Relaxed structures: FeCo3

A uniaxial stress strained FeCo3 along [010]. Positive strain is tensile. The atoms and the rest of the lattice relaxed, so that the only stress is the imposed one.

FeCo3 (Pmmm), -2% uniaxial strain along [010], spin-polarized, relaxed in PBEsol (VASP):
{"group": "Pmmm", "cell": {"a": 2.49, "b": 3.405, "c": 4.973}, "sites": [["Co", "1c", 0, 0, 0.5], ["Co", "2t", 0.5, 0.5, 0.2548], ["Fe", "1a", 0, 0, 0]]}

FeCo3 (Pmmm), -1% uniaxial strain along [010], spin-polarized, relaxed in PBEsol (VASP):
{"group": "Pmmm", "cell": {"a": 2.478, "b": 3.44, "c": 4.953}, "sites": [["Co", "1c", 0, 0, 0.5], ["Co", "2t", 0.5, 0.5, 0.2546], ["Fe", "1a", 0, 0, 0]]}

FeCo3 (Pmmm), +1% uniaxial strain along [010], spin-polarized, relaxed in PBEsol (VASP):
{"group": "Pmmm", "cell": {"a": 2.458, "b": 3.509, "c": 4.916}, "sites": [["Co", "1c", 0, 0, 0.5], ["Co", "2t", 0.5, 0.5, 0.2544], ["Fe", "1a", 0, 0, 0]]}

FeCo3 (Pmmm), +2% uniaxial strain along [010], spin-polarized, relaxed in PBEsol (VASP):
{"group": "Pmmm", "cell": {"a": 2.449, "b": 3.544, "c": 4.9}, "sites": [["Co", "1c", 0, 0, 0.5], ["Co", "2t", 0.5, 0.5, 0.2542], ["Fe", "1a", 0, 0, 0]]}

FeCo3 (Pmmm), +2% uniaxial strain along [010], other dimensions held, spin-polarized, relaxed in PBEsol (VASP):
{"group": "Pmmm", "cell": {"a": 2.468, "b": 3.544, "c": 4.934}, "sites": [["Co", "1c", 0, 0, 0.5], ["Co", "2t", 0.5, 0.5, 0.2545], ["Fe", "1a", 0, 0, 0]]}
